Relaxed structures: Ga2AlAs2Sb

Films of Ga2AlAs2Sb with (010) faces were cut to different thicknesses. Each has the bulk's composition, and bare surfaces. Indices refer to the conventional cell of the ordered crystal (Cm). The in-plane lattice was held at the bulk's, and all atoms relaxed.

The (010) surface of Ga2AlAs2Sb (Cm), 4.2 Å film, relaxed in PBE (GPAW):
12
Lattice="12.5355 -0.0116 0 -0.0064 5.8964 0 0 0 15.088" pbc="T T F"
Sb 8.346 1.704 6.043
As 0.037 1.693 6.322
As 4.153 1.696 6.345
Ga 10.517 2.745 7.208
Al 6.186 2.751 7.243
Ga 2.086 2.649 7.352
Ga 8.351 5.592 7.736
Al 12.45 5.693 7.845
Ga 4.246 5.699 7.88
As 10.417 4.638 8.743
As 6.301 4.635 8.766
Sb 2.075 4.658 9.045

The (010) surface of Ga2AlAs2Sb (Cm), 6.3 Å film, relaxed in PBE (GPAW):
18
Lattice="12.5355 -0.0116 0 -0.0064 5.8964 0 0 0 17.1759" pbc="T T F"
Sb 8.347 1.425 6.158
As 4.196 1.447 6.295
As 12.524 1.435 6.315
Ga 2.094 2.611 6.89
Al 6.163 2.766 6.937
Ga 10.528 2.767 6.916
Ga 8.364 0.167 8.588
Ga 4.281 0.34 8.588
Al 12.433 0.342 8.588
As 6.247 4.622 8.588
As 10.467 4.639 8.588
Sb 2.083 4.667 8.588
Al 6.163 2.766 10.239
Ga 2.094 2.611 10.286
Ga 10.528 2.767 10.259
As 4.196 1.447 10.881
As 12.524 1.435 10.86
Sb 8.347 1.425 11.018

The (010) surface of Ga2AlAs2Sb (Cm), 8.4 Å film, relaxed in PBE (GPAW):
24
Lattice="12.5355 -0.0116 0 -0.0064 5.8964 0 0 0 19.2639" pbc="T T F"
Sb 8.347 1.453 6.098
As 4.191 1.429 6.302
As 12.532 1.427 6.302
Ga 2.096 2.558 6.987
Ga 10.533 2.699 7.014
Al 6.16 2.688 7.052
Ga 8.361 0.032 8.397
Ga 4.267 0.22 8.502
Al 12.441 0.236 8.483
As 10.474 4.576 8.635
Sb 2.075 4.577 8.67
As 6.243 4.557 8.652
As 4.209 1.634 10.629
Sb 8.346 1.623 10.594
As 12.514 1.603 10.611
Al 6.17 3.19 10.781
Ga 10.532 3.162 10.762
Ga 2.09 2.986 10.867
Al 12.424 5.63 12.212
Ga 8.361 5.501 12.277
Ga 4.262 5.653 12.25
As 6.261 4.381 12.962
As 10.455 4.372 12.962
Sb 2.076 4.407 13.166
